Rb2NaH2Br (P-3m1)

This crystal was modelled from K2NaCl2Br (P-3m1; itself made from KCl by substitution) by replacing K by Rb, then replacing Cl by H.

PBEsol: plane-wave DFT (VASP), gave the structure
HSE06@PBE: hybrid DFT (GPAW), at the PBEsol geometry
SevenNet-l3i5: machine-learned potential, relaxed for itself

Computing times, on virtual CPUs of a shared server
Method | k-points | One run
PBEsol (VASP) | 8×8×3 | not given
HSE06@PBE (GPAW) | 5×5×2 | 74 s on 2 CPUs
SevenNet-l3i5 | n/a | under 1 s on 1 CPU
One run is the wall time to compute the 6-atom cell from scratch, at fixed geometry with those k-points, plus any analysis of its bands, orbitals and charges, which differs between methods.

A machine-learned potential finds that this structure, once disturbed, distorts and gains at least 30 meV per atom. The HSE06@PBE k-mesh misses a band edge, which was reached by a step of 0.27 eV along the PBEsol bands. The formation energy's elemental references include the Br2 molecule.

Property | Method and value
Band gap (eV) | PBEsol gives 3.13, HSE06@PBE gives 4.25
Formation energy (eV/atom) | PBEsol gives −0.654, SevenNet-l3i5 gives −0.628
Volume per atom (Å³) | PBEsol gives 26.39, SevenNet-l3i5 gives 27.82
Harmonic-mean electron mass (m_e) | PBEsol gives 0.592
Long-wavelength refractive index | PBEsol gives 1.73
Highest TO phonon at Γ (cm⁻¹) | PBEsol gives 686, SevenNet-l3i5 gives 579

In PBEsol the gap is indirect; the valence edge is mainly H s.

At 0 K, PBEsol finds almost no stiffness against one strain.

The crystal is trigonal (P-3m1). Its primitive cell in extended XYZ format, in Å:
6
Lattice="4.1684 0 0 -2.0842 3.61 0 0 0 10.5203" pbc="T T T"
Na 0 0 0
H 0 2.407 9.25
H 2.084 1.203 1.27
Rb 2.084 1.203 7.521
Rb 0 2.407 2.999
Br 0 0 5.26

Rb has 3 Br at 3.30 and 3 H at 2.96 Å; Na has 6 H at 2.72 Å.